Crystal record: SiW2AlC2 (P63/mmc)

This crystal was modelled from TiW2AlC2 (P63/mmc) by replacing Ti by Zr, then replacing Zr by Si.

How was it computed?
The geometry is from r2SCAN (VASP, 520 eV cutoff) under symmetry constraints. Single-point runs followed with the hybrid HSE06 (VASP). Values from PBEsol (VASP) and the machine-learned potential SevenNet-l3i5 follow a separate relaxation.

Computing times, on virtual CPUs of a shared Intel Xeon server
Method | k-points | One run
r2SCAN (VASP) | 12×12×2 | not given
r2SCAN (GPAW) | 12×12×2 | 97 s on 8 CPUs
PBEsol (VASP) | 12×12×2 | not given
LAK (VASP) | 12×12×2 | not given
TM (VASP) | 12×12×2 | not given
HSE06 (VASP) | 12×12×2 | not given
SevenNet-l3i5 | n/a | 1.2 s on 1 CPU
One run is the wall time to compute the 12-atom cell from scratch, at fixed geometry with those k-points, plus any analysis of its bands, orbitals and charges, which differs between methods. HSE06 (VASP) takes its exact exchange from every second k-point along each axis.

The formation energy's elemental references include diamond-cubic C. HSE06 tends to make a metal's bands too wide and its moments too large, so a GGA is often nearer to measurement. The density of states is a broadened average over interpolated bands, and can be 20% or more from the value at the Fermi level itself.

Where are the atoms?
The crystal is hexagonal (P63/mmc). Its primitive cell in POSCAR format:
SiW2AlC2
1.0
-1.4316 2.4796 0
-1.4316 -2.4796 0
0 0 19.2772
C Al Si W
4 2 2 4
Direct
0.3333 0.6667 0.5602
0.6667 0.3333 0.4398
0.6667 0.3333 0.0602
0.3333 0.6667 0.9398
0 0 0.25
0 0 0.75
0 0 0
0 0 0.5
0.3333 0.6667 0.1347
0.6667 0.3333 0.8653
0.6667 0.3333 0.6347
0.3333 0.6667 0.3653

What does the calculation predict?
Method | Formation energy (eV/atom) | Volume per atom (Å³) | Bulk modulus (GPa) | Density of states within 0.4 eV of E_F (states/eV per atom)
r2SCAN | 0.192 | 11.40 | n/a | 0.40
HSE06 | n/a | n/a | n/a | 0.33
PBEsol | 0.136 | 11.33 | n/a | 0.41
SevenNet-l3i5 | 0.318 | 11.84 | 279 | n/a

It has no band gap in r2SCAN, and the states at the Fermi level are mainly W d. It has none in HSE06 either.

What is known of its stability?
At 0 K, SevenNet-l3i5 finds it unstable, with imaginary vibration at the zone centre (down to 350i cm⁻¹). In r2SCAN it is unstable against its elements.